Relaxed structures: HfWTi2O8

One point defect at a time was put into HfWTi2O8: W-on-Ti antisite; Li interstitial. The perfect cell has 36 atoms. Its lattice was held, and the atoms relaxed.

HfWTi2O8 (C2/m), spin-polarized, relaxed in r2SCAN:
{"group": "C2/m", "cell": {"a": 9.394, "b": 6.113, "c": 4.685, "beta": 90.61}, "sites": [["Hf", "2a", 0, 0, 0], ["O", "4i", 0.1514, 0.5, 0.2936], ["O", "4i", 0.1554, 0, 0.3174], ["O", "8j", 0.1004, 0.2591, 0.7954], ["Ti", "4f", 0.25, 0.25, 0.5], ["W", "2b", 0, 0.5, 0]]}

HfWTi2O8 (started in C2/m), spin-polarized, relaxed in PBEsol (doubtful):
{"group": "P-1", "cell": {"a": 4.684, "b": 5.594, "c": 5.594, "alpha": 65.31, "beta": 89.43, "gamma": 89.43}, "sites": [["Hf", "1a", 0, 0, 0], ["O", "2i", 0.2058, 0.835, 0.3641], ["O", "2i", 0.206, 0.3642, 0.8348], ["O", "2i", 0.2912, 0.3469, 0.3468], ["O", "2i", 0.3162, 0.846, 0.8461], ["Ti", "1e", 0.5, 0.5, 0], ["Ti", "1f", 0.5, 0, 0.5], ["W", "1g", 0, 0.5, 0.5]]}

HfWTi2O8 (C2/m), spin-polarized, relaxed in r2SCAN+D3(BJ):
{"group": "C2/m", "cell": {"a": 9.364, "b": 6.102, "c": 4.677, "beta": 90.62}, "sites": [["Hf", "2a", 0, 0, 0], ["O", "4i", 0.1515, 0.5, 0.2938], ["O", "4i", 0.1553, 0, 0.3174], ["O", "8j", 0.1005, 0.2591, 0.7952], ["Ti", "4f", 0.25, 0.25, 0.5], ["W", "2b", 0, 0.5, 0]]}

A neutral W-on-Ti antisite in HfWTi2O8 (C2/m), 36-atom cell, spin-polarized, relaxed in r2SCAN:
36
Lattice="-4.6722 3.0567 -4.6602 4.7217 3.0567 -4.7099 0.0248 -6.1135 -4.685" pbc="T T T"
O -1.396 -0.009 -10.85
O 1.016 -1.564 -10.336
O 1.002 1.563 -10.324
W 0.031 3.056 -9.389
Hf 0.008 0.018 -9.339
O -0.902 -1.59 -8.399
O 3.79 -1.475 -8.441
O -0.917 1.584 -8.405
O -0.898 4.532 -8.408
O 1.469 -3.061 -7.997
O -3.227 0.002 -7.954
O 1.45 3.048 -8.004
O -3.203 -3.016 -7.879
O 1.492 -0.02 -7.898
Ti 2.389 -1.551 -7.061
Ti 2.381 1.496 -7.066
Ti -2.307 -1.496 -6.989
Ti -2.315 1.551 -6.994
O -1.418 0.02 -6.157
O 3.277 3.016 -6.176
O -1.376 -3.048 -6.051
O 3.302 -0.002 -6.101
O -1.395 3.061 -6.058
O 0.991 -1.584 -5.65
O 0.976 1.59 -5.656
O 0.972 -4.532 -5.647
O -3.716 1.475 -5.614
W 0.044 -3.056 -4.666
Hf 0.066 -0.018 -4.716
W 0.025 3.057 -4.685
O -0.928 -1.563 -3.731
O -0.942 1.564 -3.719
O 1.47 0.009 -3.205
Ti 2.361 1.528 -2.355
W -2.336 1.528 -2.33
Hf 0 0 0

A neutral W-on-Ti antisite in HfWTi2O8 (C2/m), 36-atom cell, spin-polarized, relaxed in PBEsol (doubtful):
36
Lattice="-4.6816 3.0181 -4.6563 4.7375 3.0181 -4.7121 0.0279 -6.0362 -4.6842" pbc="T T T"
O -1.378 -0.016 -10.846
O 1.011 -1.587 -10.357
O 1.004 1.535 -10.308
W 0.028 2.981 -9.4
Hf -0.008 -0.032 -9.325
O 3.853 -1.419 -8.41
O -0.93 1.594 -8.398
O -0.897 4.43 -8.417
O -0.892 -1.637 -8.329
O 1.439 3.129 -8.06
O 1.506 -3.015 -8.023
O -3.218 -3.013 -7.888
O -3.213 -0.052 -7.949
O 1.494 -0.032 -7.924
Ti 2.424 -1.5 -7.05
Ti 2.371 1.515 -7.103
Ti -2.287 -1.515 -6.95
Ti -2.34 1.5 -7.003
O 3.302 3.013 -6.164
O -1.41 0.032 -6.129
O 3.297 0.052 -6.104
O -1.355 -3.129 -5.993
O -1.422 3.015 -6.029
O 1.014 -1.594 -5.655
O 0.976 1.637 -5.724
O 0.981 -4.43 -5.636
O -3.769 1.419 -5.642
W 0.055 -2.981 -4.653
Hf 0.091 0.032 -4.728
W 0.028 3.018 -4.684
O -0.921 -1.535 -3.745
O -0.927 1.587 -3.696
O 1.462 0.016 -3.207
Ti 2.369 1.509 -2.356
W -2.341 1.509 -2.328
Hf 0 0 0

A neutral W-on-Ti antisite in HfWTi2O8 (C2/m), 36-atom cell, spin-polarized, relaxed in r2SCAN+D3(BJ):
36
Lattice="-4.6568 3.0508 -4.6513 4.7072 3.0508 -4.7019 0.0252 -6.1017 -4.6766" pbc="T T T"
O -1.388 -0.009 -10.831
O 1.015 -1.56 -10.317
O 1.001 1.558 -10.305
W 0.032 3.05 -9.372
Hf 0.007 0.018 -9.321
O -0.901 -1.588 -8.381
O 3.777 -1.472 -8.426
O -0.916 1.583 -8.389
O -0.896 4.523 -8.391
O 1.466 -3.056 -7.983
O 1.448 3.04 -7.989
O -3.193 -3.009 -7.865
O -3.215 0.002 -7.937
O 1.486 -0.02 -7.885
Ti 2.375 1.493 -7.054
Ti -2.299 -1.493 -6.975
Ti 2.383 -1.547 -7.048
Ti -2.307 1.547 -6.981
O 3.269 3.009 -6.165
O -1.41 0.02 -6.145
O 3.291 -0.002 -6.093
O -1.372 -3.04 -6.041
O -1.39 3.056 -6.047
O 0.971 -4.523 -5.638
O 0.992 -1.583 -5.641
O -3.702 1.472 -5.604
O 0.977 1.588 -5.648
W 0.044 -3.05 -4.658
Hf 0.069 -0.018 -4.709
W 0.025 3.051 -4.677
O -0.926 -1.558 -3.724
O -0.939 1.56 -3.713
O 1.464 0.009 -3.198
Ti 2.354 1.525 -2.351
W -2.328 1.525 -2.326
Hf 0 0 0

A neutral Li interstitial in HfWTi2O8 (C2/m), 36-atom cell, spin-polarized, relaxed in r2SCAN:
37
Lattice="-4.6722 3.0567 -4.6602 4.7217 3.0567 -4.7099 0.0248 -6.1135 -4.685" pbc="T T T"
O -1.426 -0.038 -10.811
O 1.006 -1.561 -10.371
O 1.007 1.557 -10.317
W 0.051 3.05 -9.381
Li -2.303 -2.161 -9.331
Hf 0.046 -0.016 -9.345
O -0.872 -1.595 -8.379
O 3.794 -1.473 -8.399
O -0.896 1.58 -8.4
O -0.929 4.494 -8.402
O 1.507 -3.021 -8.018
O -3.209 -0.05 -7.971
O 1.469 3.059 -8.02
O -3.184 -3.015 -7.942
O 1.504 -0.018 -7.893
Ti 2.369 1.527 -7.088
Ti 2.418 -1.507 -6.978
Ti -2.333 1.528 -7.017
Ti -2.269 -1.527 -6.864
O 3.236 3.062 -6.214
O -1.423 0.022 -6.133
O 3.308 0.01 -6.091
O -1.39 -3.1 -6.045
O -1.406 3.096 -6.024
O 0.99 1.555 -5.675
O 0.955 -4.598 -5.647
O 0.979 -1.588 -5.64
O -3.747 1.497 -5.619
W 0.04 -3.06 -4.664
Hf 0.029 -0.003 -4.673
W 0.108 3.04 -4.718
Hf 4.565 3.038 -4.707
O -0.922 -1.586 -3.729
O -0.896 1.596 -3.735
O 1.471 -0.013 -3.217
Ti 2.316 1.557 -2.451
Ti -2.358 1.551 -2.389

A neutral Li interstitial in HfWTi2O8 (C2/m), 36-atom cell, spin-polarized, relaxed in PBEsol (doubtful):
37
Lattice="-4.6816 3.0181 -4.6563 4.7375 3.0181 -4.7121 0.0279 -6.0362 -4.6842" pbc="T T T"
O -1.435 -0.07 -10.773
O 0.983 -1.565 -10.389
O 1.014 1.555 -10.345
W 0.066 3.001 -9.39
Li -2.312 -1.975 -9.335
Hf 0.066 -0.004 -9.33
O 3.845 -1.406 -8.368
O -0.891 1.608 -8.369
O -0.906 4.385 -8.368
O -0.837 -1.604 -8.338
O 1.539 -2.951 -8.055
O 1.504 3.005 -8.051
O -3.178 -2.961 -7.962
O -3.172 -0.078 -8.005
O 1.514 -0.028 -7.893
Ti 2.387 1.499 -7.08
Ti 2.451 -1.516 -6.975
Ti -2.343 1.477 -7.035
Ti -2.244 -1.53 -6.859
O 3.245 3.025 -6.196
O -1.423 0.031 -6.112
O 3.31 0.03 -6.064
O -1.408 -3.108 -6.021
O -1.433 3.071 -5.998
O 0.924 -4.514 -5.681
O 0.978 -1.597 -5.657
O 0.98 1.565 -5.689
O -3.758 1.47 -5.628
W 0.039 -3.015 -4.676
Hf 0.024 0 -4.671
W 0.082 2.999 -4.724
Hf 4.584 2.987 -4.698
O -0.91 -1.614 -3.702
O -0.895 1.61 -3.713
O 1.459 -0.03 -3.228
Ti 2.307 1.528 -2.481
Ti -2.38 1.525 -2.397

A neutral Li interstitial in HfWTi2O8 (C2/m), 36-atom cell, spin-polarized, relaxed in r2SCAN+D3(BJ):
37
Lattice="-4.6568 3.0508 -4.6513 4.7072 3.0508 -4.7019 0.0252 -6.1017 -4.6766" pbc="T T T"
O -1.423 -0.041 -10.786
O 1.003 -1.557 -10.357
O 1.006 1.551 -10.301
W 0.052 3.043 -9.365
Li -2.295 -2.145 -9.315
Hf 0.047 -0.016 -9.327
O -0.866 -1.594 -8.358
O 3.784 -1.469 -8.38
O -0.894 1.578 -8.382
O -0.926 4.483 -8.383
O 1.507 -3.01 -8.005
O -3.193 -0.054 -7.958
O 1.469 3.053 -8.007
O -3.173 -3.007 -7.931
O 1.5 -0.019 -7.879
Ti 2.362 1.524 -7.076
Ti 2.414 -1.506 -6.964
Ti -2.325 1.523 -7.003
Ti -2.259 -1.525 -6.853
O 3.226 3.056 -6.203
O -1.418 0.023 -6.12
O 3.297 0.014 -6.081
O -1.386 -3.097 -6.033
O -1.404 3.092 -6.013
O 0.988 1.551 -5.668
O 0.949 -4.59 -5.643
O 0.978 -1.585 -5.632
O -3.733 1.496 -5.61
W 0.04 -3.054 -4.657
Hf 0.028 -0.002 -4.665
W 0.108 3.035 -4.711
Hf 4.55 3.031 -4.696
O -0.92 -1.584 -3.72
O -0.894 1.594 -3.726
O 1.465 -0.015 -3.212
Ti -2.35 1.548 -2.385
Ti 2.305 1.553 -2.448
